Cubic HfZr3Ir4As4 from first principles

This crystal was modelled from ZrIrAs (F-43m) by replacing 25% of the Zr by Hf in an ordered pattern.

How was it computed?
Our DFT code relaxed the cell in r2SCAN, with our DFT code's soft PAW datasets, plane waves to 500 eV, Gaussian smearing of 0.02 eV. A copy was also relaxed with the hybrid HSE06 (our DFT code) and PBEsol (Quantum ESPRESSO).

Computing times, on virtual CPUs of a shared AMD EPYC server
Method | k-points | One run
r2SCAN (our DFT code) | 4×4×4 | 34 s on 1 CPU
r2SCAN (VASP) | 4×4×4 | not given
PBEsol (Quantum ESPRESSO) | 4×4×4 | not given
r2SCAN0 (our DFT code) | 3×3×3 | 82 s on 2 CPUs
HSE06 (our DFT code) | 3×3×3 | 43 s on 2 CPUs
One run is the wall time to compute the 12-atom cell from scratch, at fixed geometry with those k-points, plus any analysis of its bands, orbitals and charges, which differs between methods. Semilocal runs correct the energies, forces and stresses of r2SCAN0 (our DFT code) and HSE06 (our DFT code) for a coarse k-mesh, and a single run's time leaves them out.

Spin-orbit coupling is left out of the properties listed below, though the crystal holds Ir. The HSE06 k-mesh is coarse, which can put its gap about 0.1 eV off.

What does the calculation predict?
Property | r2SCAN | HSE06 | PBEsol
Band gap (eV) | 0.46 | 0.94 | 0.25
Formation energy (eV/atom) | −1.053 | −1.149 | −0.905
Volume per atom (Å³) | 19.07 | 18.86 | 18.80
Harmonic-mean electron mass (m_e) | 0.081 | 0.138 | n/a
Harmonic-mean hole mass (m_e) | 0.18 | 0.23 | n/a

In r2SCAN the gap is direct in this ordered cell; the conduction edge is mainly As s and Ir s. r2SCAN0 typically makes a semiconductor's gap 0.7 eV too wide. The hybrid r2SCAN0 in our DFT code disagrees on the band gap, giving 1.82 eV.

What is known of its stability?
At 0 K, r2SCAN finds no imaginary vibration at the zone centre.

Where are the atoms?
The crystal is cubic (P-43m). Its primitive cell in extended XYZ format, in Å:
12
Lattice="6.117 0 0 0 -6.117 0 0 0 -6.117" pbc="T T T"
As 3.058 -3.058 -3.058
As 3.058 0 0
As 0 -3.058 0
As 0 0 -3.058
Hf 0 0 0
Zr 0 -3.058 -3.058
Zr 3.058 0 -3.058
Zr 3.058 -3.058 0
Ir 4.593 -1.524 -1.524
Ir 4.593 -4.593 -4.593
Ir 1.524 -1.524 -4.593
Ir 1.524 -4.593 -1.524